Relaxed structures: RuAl2

A uniaxial stress strained RuAl2 along [110]. Positive strain is tensile. The atoms and the rest of the lattice relaxed, so that the only stress is the imposed one.

RuAl2 (I4/mmm), -2% uniaxial strain along [110], relaxed in r2SCAN (VASP):
{"group": "Fmmm", "cell": {"a": 4.326, "b": 4.422, "c": 8.505}, "sites": [["Al", "8i", 0, 0, 0.3414], ["Ru", "4a", 0, 0, 0]]}

RuAl2 (I4/mmm), -2% uniaxial strain along [110], relaxed in PBEsol (VASP):
{"group": "Fmmm", "cell": {"a": 4.326, "b": 4.422, "c": 8.492}, "sites": [["Al", "8i", 0, 0, 0.3415], ["Ru", "4a", 0, 0, 0]]}

RuAl2 (I4/mmm), -2% uniaxial strain along [110], relaxed in AM05 (Quantum ESPRESSO):
{"group": "Fmmm", "cell": {"a": 4.321, "b": 4.416, "c": 8.486}, "sites": [["Al", "8i", 0, 0, 0.3412], ["Ru", "4a", 0, 0, 0]]}

RuAl2 (I4/mmm), -2% uniaxial strain along [110], relaxed in WC (SIESTA):
{"group": "Fmmm", "cell": {"a": 4.35, "b": 4.444, "c": 8.502}, "sites": [["Al", "8i", 0, 0, 0.3406], ["Ru", "4a", 0, 0, 0]]}

RuAl2 (I4/mmm), -1% uniaxial strain along [110], relaxed in r2SCAN (VASP):
{"group": "Fmmm", "cell": {"a": 4.37, "b": 4.418, "c": 8.471}, "sites": [["Al", "8i", 0, 0, 0.3411], ["Ru", "4a", 0, 0, 0]]}

RuAl2 (I4/mmm), -1% uniaxial strain along [110], relaxed in PBEsol (VASP):
{"group": "Fmmm", "cell": {"a": 4.371, "b": 4.418, "c": 8.456}, "sites": [["Al", "8i", 0, 0, 0.3412], ["Ru", "4a", 0, 0, 0]]}

RuAl2 (I4/mmm), -1% uniaxial strain along [110], relaxed in AM05 (Quantum ESPRESSO):
{"group": "Fmmm", "cell": {"a": 4.365, "b": 4.413, "c": 8.45}, "sites": [["Al", "8i", 0, 0, 0.3409], ["Ru", "4a", 0, 0, 0]]}

RuAl2 (I4/mmm), -1% uniaxial strain along [110], relaxed in WC (SIESTA):
{"group": "Fmmm", "cell": {"a": 4.394, "b": 4.441, "c": 8.465}, "sites": [["Al", "8i", 0, 0, 0.3403], ["Ru", "4a", 0, 0, 0]]}

RuAl2 (I4/mmm), +1% uniaxial strain along [110], relaxed in r2SCAN (VASP):
{"group": "Fmmm", "cell": {"a": 4.411, "b": 4.458, "c": 8.409}, "sites": [["Al", "8i", 0, 0, 0.3404], ["Ru", "4a", 0, 0, 0]]}

RuAl2 (I4/mmm), +1% uniaxial strain along [110], relaxed in PBEsol (VASP):
{"group": "Fmmm", "cell": {"a": 4.411, "b": 4.459, "c": 8.393}, "sites": [["Al", "8i", 0, 0, 0.3405], ["Ru", "4a", 0, 0, 0]]}

RuAl2 (I4/mmm), +1% uniaxial strain along [110], relaxed in AM05 (Quantum ESPRESSO):
{"group": "Fmmm", "cell": {"a": 4.406, "b": 4.453, "c": 8.387}, "sites": [["Al", "8i", 0, 0, 0.3403], ["Ru", "4a", 0, 0, 0]]}

RuAl2 (I4/mmm), +1% uniaxial strain along [110], relaxed in WC (SIESTA):
{"group": "Fmmm", "cell": {"a": 4.436, "b": 4.483, "c": 8.404}, "sites": [["Al", "8i", 0, 0, 0.3397], ["Ru", "4a", 0, 0, 0]]}

RuAl2 (I4/mmm), +2% uniaxial strain along [110], relaxed in r2SCAN (VASP):
{"group": "Fmmm", "cell": {"a": 4.407, "b": 4.503, "c": 8.382}, "sites": [["Al", "8i", 0, 0, 0.3401], ["Ru", "4a", 0, 0, 0]]}

RuAl2 (I4/mmm), +2% uniaxial strain along [110], relaxed in PBEsol (VASP):
{"group": "Fmmm", "cell": {"a": 4.407, "b": 4.503, "c": 8.365}, "sites": [["Al", "8i", 0, 0, 0.3402], ["Ru", "4a", 0, 0, 0]]}

RuAl2 (I4/mmm), +2% uniaxial strain along [110], relaxed in AM05 (Quantum ESPRESSO):
{"group": "Fmmm", "cell": {"a": 4.403, "b": 4.497, "c": 8.36}, "sites": [["Al", "8i", 0, 0, 0.3399], ["Ru", "4a", 0, 0, 0]]}

RuAl2 (I4/mmm), +2% uniaxial strain along [110], relaxed in SCAN (VASP):
{"group": "Fmmm", "cell": {"a": 4.38, "b": 4.477, "c": 8.382}, "sites": [["Al", "8i", 0, 0, 0.341], ["Ru", "4a", 0, 0, 0]]}

RuAl2 (I4/mmm), +2% uniaxial strain along [110], relaxed in WC (SIESTA):
{"group": "Fmmm", "cell": {"a": 4.433, "b": 4.527, "c": 8.378}, "sites": [["Al", "8i", 0, 0, 0.3394], ["Ru", "4a", 0, 0, 0]]}

RuAl2 (I4/mmm), +2% uniaxial strain along [110], other dimensions held, relaxed in r2SCAN (VASP):
{"group": "Fmmm", "cell": {"a": 4.414, "b": 4.503, "c": 8.439}, "sites": [["Al", "8i", 0, 0, 0.3406], ["Ru", "4a", 0, 0, 0]]}

RuAl2 (I4/mmm), +2% uniaxial strain along [110], other dimensions held, relaxed in PBEsol (VASP):
{"group": "Fmmm", "cell": {"a": 4.415, "b": 4.503, "c": 8.422}, "sites": [["Al", "8i", 0, 0, 0.3407], ["Ru", "4a", 0, 0, 0]]}

RuAl2 (I4/mmm), +2% uniaxial strain along [110], other dimensions held, relaxed in AM05 (Quantum ESPRESSO):
{"group": "Fmmm", "cell": {"a": 4.409, "b": 4.497, "c": 8.417}, "sites": [["Al", "8i", 0, 0, 0.3404], ["Ru", "4a", 0, 0, 0]]}

RuAl2 (I4/mmm), +2% uniaxial strain along [110], other dimensions held, relaxed in WC (SIESTA):
{"group": "Fmmm", "cell": {"a": 4.438, "b": 4.527, "c": 8.433}, "sites": [["Al", "8i", 0, 0, 0.3398], ["Ru", "4a", 0, 0, 0]]}
